Crystal record: TiWNiCu (P4mm)

TiWNiCu was derived from TiWAgCu (P4mm; itself made from TiCu by substitution) by replacing Ag by Ni.

PBEsol: plane-wave DFT (VASP), gave the structure
PET-OMat-S: machine-learned potential, relaxed for itself
LAK: meta-GGA DFT (VASP), at the PBEsol geometry

Computing times, on virtual CPUs of a shared server
Method | k-points | One run
PBEsol (VASP) | 12×12×7 | 66 s on 1 CPU
LAK (VASP) | 12×12×7 | 8.3 min on 1 CPU
PET-OMat-S | n/a | under 1 s on 1 CPU
One run is the wall time to compute the 4-atom cell from scratch, at fixed geometry with those k-points, plus any analysis of its bands, orbitals and charges, which differs between methods.

A machine-learned potential finds that this structure, once disturbed, distorts and gains at least 24 meV per atom. The density of states is a broadened average over interpolated bands, and can be 20% or more from the value at the Fermi level itself. The properties listed below are for a state with no moment on Ni. The Fermi velocity is from interpolated bands, which at times puts it 10 to 20% too low.

data_TiWNiCu
_symmetry_space_group_name_H-M 'P4mm'
_symmetry_Int_Tables_number 99
_cell_length_a 3.035
_cell_length_b 3.035
_cell_length_c 5.755
_cell_angle_alpha 90
_cell_angle_beta 90
_cell_angle_gamma 90
loop_
_atom_site_label
_atom_site_fract_x
_atom_site_fract_y
_atom_site_fract_z
Ti1 0.5 0.5 0.6574
Cu1 0.5 0.5 0.1061
Ni1 0 0 0.8829
W1 0 0 0.3536

Method | Formation energy (eV/atom) | Volume per atom (Å³) | Density of states at E_F (states/eV per atom) | Mean Fermi velocity (10⁵ m/s)
PBEsol | 0.008 | 13.26 | 0.73 | 2.6
PET-OMat-S | 0.014 | 13.71 | n/a | n/a
LAK | n/a | n/a | 0.54 | 3.1

It has no band gap in PBEsol.

At 0 K, PET-OMat-S finds it unstable against strain.